Relaxed structures: TiS2

In TiS2, one Ti atom in 8 was replaced by Mo, Sn or Te. All runs used one cell of 24 atoms, in which the atoms and the lattice relaxed.

Mo substituting for Ti in TiS2 (I41/amd), 1 in 8, relaxed in PBEsol:
{"group": "P2/m", "cell": {"a": 6.71, "b": 6.817, "c": 9.546, "beta": 91.07}, "sites": [["Mo", "1e", 0.5, 0.5, 0], ["S", "2m", 0.0003, 0, 0.7512], ["S", "2m", 0.4928, 0, 0.2471], ["S", "2n", 0.0007, 0.5, 0.749], ["S", "2n", 0.4942, 0.5, 0.2519], ["S", "4o", 0.2505, 0.2518, 0.5004], ["S", "4o", 0.2506, 0.247, 0.0035], ["Ti", "1b", 0, 0.5, 0], ["Ti", "1c", 0, 0, 0.5], ["Ti", "1g", 0.5, 0, 0.5], ["Ti", "4o", 0.254, 0.2498, 0.7525]]}

Sn substituting for Ti in TiS2 (I41/amd), 1 in 8, relaxed in PBEsol:
{"group": "P2/m", "cell": {"a": 6.983, "b": 6.807, "c": 9.736, "beta": 92.04}, "sites": [["S", "2m", 0.0056, 0, 0.2466], ["S", "2m", 0.4841, 0, 0.7538], ["S", "2n", 0.0055, 0.5, 0.2514], ["S", "2n", 0.4837, 0.5, 0.7637], ["S", "4o", 0.2357, 0.2425, 0.5077], ["S", "4o", 0.2499, 0.2464, 0.0037], ["Sn", "1h", 0.5, 0.5, 0.5], ["Ti", "1a", 0, 0, 0], ["Ti", "1d", 0.5, 0, 0], ["Ti", "1f", 0, 0.5, 0.5], ["Ti", "4o", 0.238, 0.2499, 0.7588]]}

Te substituting for Ti in TiS2 (I41/amd), 1 in 8, relaxed in PBEsol:
{"group": "P2/m", "cell": {"a": 7.037, "b": 6.812, "c": 9.726, "beta": 92.43}, "sites": [["S", "2m", 0.0056, 0, 0.2468], ["S", "2m", 0.481, 0, 0.7541], ["S", "2n", 0.0034, 0.5, 0.2516], ["S", "2n", 0.482, 0.5, 0.7647], ["S", "4o", 0.2345, 0.2424, 0.5075], ["S", "4o", 0.2497, 0.2455, 0.0043], ["Te", "1h", 0.5, 0.5, 0.5], ["Ti", "1a", 0, 0, 0], ["Ti", "1d", 0.5, 0, 0], ["Ti", "1f", 0, 0.5, 0.5], ["Ti", "4o", 0.2364, 0.2494, 0.7589]]}
